Relaxed structures: RuPdZnGa

One point defect at a time was put into RuPdZnGa: Ru-on-Zn antisite; Zn-on-Ga antisite. The perfect cell has 32 atoms. Its lattice was held, and the atoms relaxed.

RuPdZnGa (F-43m), relaxed in PBEsol:
{"group": "F-43m", "cell": {"a": 5.997}, "sites": [["Ga", "4c", 0.25, 0.25, 0.25], ["Pd", "4b", 0, 0, 0.5], ["Ru", "4a", 0, 0, 0], ["Zn", "4d", 0.25, 0.25, 0.75]]}

RuPdZnGa (F-43m), relaxed in r2SCAN+rVV10:
{"group": "F-43m", "cell": {"a": 5.999}, "sites": [["Ga", "4c", 0.25, 0.25, 0.25], ["Pd", "4b", 0, 0, 0.5], ["Ru", "4a", 0, 0, 0], ["Zn", "4d", 0.25, 0.25, 0.75]]}

A neutral Ru-on-Zn antisite in RuPdZnGa (F-43m), 32-atom cell, relaxed in r2SCAN:
{"group": "F-43m", "cell": {"a": 12.041}, "sites": [["Ga", "4a", 0, 0, 0], ["Ga", "4b", 0, 0, 0.5], ["Ga", "24g", 0.0011, 0.25, 0.75], ["Pd", "16e", 0.121, 0.121, 0.879], ["Pd", "16e", 0.1237, 0.1237, 0.3763], ["Ru", "4d", 0.25, 0.25, 0.75], ["Ru", "16e", 0.1262, 0.1262, 0.1262], ["Ru", "16e", 0.1281, 0.1281, 0.6281], ["Zn", "4c", 0.25, 0.25, 0.25], ["Zn", "24f", 0, 0, 0.2505]]}

A neutral Ru-on-Zn antisite in RuPdZnGa (F-43m), 32-atom cell, relaxed in PBEsol:
{"group": "F-43m", "cell": {"a": 11.993}, "sites": [["Ga", "4a", 0, 0, 0], ["Ga", "4b", 0, 0, 0.5], ["Ga", "24g", 0.0011, 0.25, 0.75], ["Pd", "16e", 0.1212, 0.1212, 0.8788], ["Pd", "16e", 0.1237, 0.1237, 0.3763], ["Ru", "4d", 0.25, 0.25, 0.75], ["Ru", "16e", 0.1261, 0.1261, 0.1261], ["Ru", "16e", 0.1279, 0.1279, 0.6279], ["Zn", "4c", 0.25, 0.25, 0.25], ["Zn", "24f", 0, 0, 0.2505]]}

A neutral Ru-on-Zn antisite in RuPdZnGa (F-43m), 32-atom cell, relaxed in r2SCAN+rVV10:
{"group": "F-43m", "cell": {"a": 11.997}, "sites": [["Ga", "4a", 0, 0, 0], ["Ga", "4b", 0, 0, 0.5], ["Ga", "24g", 0.001, 0.25, 0.75], ["Pd", "16e", 0.121, 0.121, 0.879], ["Pd", "16e", 0.1237, 0.1237, 0.3763], ["Ru", "4d", 0.25, 0.25, 0.75], ["Ru", "16e", 0.1262, 0.1262, 0.1262], ["Ru", "16e", 0.128, 0.128, 0.628], ["Zn", "4c", 0.25, 0.25, 0.25], ["Zn", "24f", 0, 0, 0.2505]]}

A neutral Zn-on-Ga antisite in RuPdZnGa (F-43m), 32-atom cell, relaxed in r2SCAN:
{"group": "F-43m", "cell": {"a": 12.041}, "sites": [["Ga", "4b", 0, 0, 0.5], ["Ga", "24g", 0.0002, 0.25, 0.75], ["Pd", "16e", 0.1245, 0.1245, 0.3755], ["Pd", "16e", 0.1253, 0.1253, 0.8747], ["Ru", "16e", 0.1247, 0.1247, 0.6247], ["Ru", "16e", 0.1265, 0.1265, 0.1265], ["Zn", "4a", 0, 0, 0], ["Zn", "4c", 0.25, 0.25, 0.25], ["Zn", "4d", 0.25, 0.25, 0.75], ["Zn", "24f", 0, 0, 0.2479]]}

A neutral Zn-on-Ga antisite in RuPdZnGa (F-43m), 32-atom cell, relaxed in PBEsol:
{"group": "F-43m", "cell": {"a": 11.993}, "sites": [["Ga", "4b", 0, 0, 0.5], ["Ga", "24g", 0.0002, 0.25, 0.75], ["Pd", "16e", 0.1245, 0.1245, 0.3755], ["Pd", "16e", 0.1253, 0.1253, 0.8747], ["Ru", "16e", 0.1247, 0.1247, 0.6247], ["Ru", "16e", 0.1264, 0.1264, 0.1264], ["Zn", "4a", 0, 0, 0], ["Zn", "4c", 0.25, 0.25, 0.25], ["Zn", "4d", 0.25, 0.25, 0.75], ["Zn", "24f", 0, 0, 0.2479]]}

A neutral Zn-on-Ga antisite in RuPdZnGa (F-43m), 32-atom cell, relaxed in r2SCAN+rVV10:
{"group": "F-43m", "cell": {"a": 11.997}, "sites": [["Ga", "4b", 0, 0, 0.5], ["Ga", "24g", 0.0002, 0.25, 0.75], ["Pd", "16e", 0.1245, 0.1245, 0.3755], ["Pd", "16e", 0.1253, 0.1253, 0.8747], ["Ru", "16e", 0.1247, 0.1247, 0.6247], ["Ru", "16e", 0.1265, 0.1265, 0.1265], ["Zn", "4a", 0, 0, 0], ["Zn", "4c", 0.25, 0.25, 0.25], ["Zn", "4d", 0.25, 0.25, 0.75], ["Zn", "24f", 0, 0, 0.2479]]}
